Relaxed structures: InGa3N4

In InGa3N4, one Ga atom in 12 (site 3 of 3) was replaced by Fe or Sn. All runs used one cell of 32 atoms, in which the atoms and the lattice relaxed.

Fe substituting for Ga (site 3 of 3) in InGa3N4 (P3m1), 1 in 12, spin-polarized, relaxed in PBEsol (VASP):
{"group": "P3m1", "cell": {"a": 6.532, "c": 10.71}, "sites": [["Fe", "1a", 0, 0, 0.7377], ["Ga", "1a", 0, 0, 0.2613], ["Ga", "1b", "1/3", "2/3", 0.5008], ["Ga", "3d", 0.0001, 0.5001, 0.2612], ["Ga", "3d", 0.3337, 0.1668, 0.5009], ["Ga", "3d", 0.5001, 0.0001, 0.7398], ["In", "1b", "1/3", "2/3", 0.0013], ["In", "3d", 0.3327, 0.1664, 0.001], ["N", "1a", 0, 0, 0.4431], ["N", "1a", 0, 0, 0.9152], ["N", "1b", "1/3", "2/3", 0.2038], ["N", "1b", "1/3", "2/3", 0.6826], ["N", "3d", 0.0003, 0.5001, 0.4429], ["N", "3d", 0.3332, 0.1666, 0.2038], ["N", "3d", 0.3359, 0.168, 0.6824], ["N", "3d", 0.5001, 0.0002, 0.9194]]}

Sn substituting for Ga (site 3 of 3) in InGa3N4 (P3m1), 1 in 12, relaxed in PBEsol (VASP):
{"group": "P3m1", "cell": {"a": 6.57, "c": 10.829}, "sites": [["Ga", "1a", 0, 0, 0.2611], ["Ga", "1b", "1/3", "2/3", 0.4995], ["Ga", "3d", 0.0015, 0.5008, 0.2606], ["Ga", "3d", 0.0019, 0.501, 0.7408], ["Ga", "3d", 0.3366, 0.1683, 0.4949], ["In", "1b", "1/3", "2/3", 0.0014], ["In", "3d", 0.3395, 0.1697, 0.0058], ["N", "1a", 0, 0, 0.4446], ["N", "1a", 0, 0, 0.929], ["N", "1b", "1/3", "2/3", 0.2038], ["N", "1b", "1/3", "2/3", 0.681], ["N", "3d", 0.0014, 0.5007, 0.4421], ["N", "3d", 0.3336, 0.1668, 0.207], ["N", "3d", 0.3469, 0.1735, 0.6774], ["N", "3d", 0.5001, 0.0003, 0.9178], ["Sn", "1a", 0, 0, 0.7404]]}
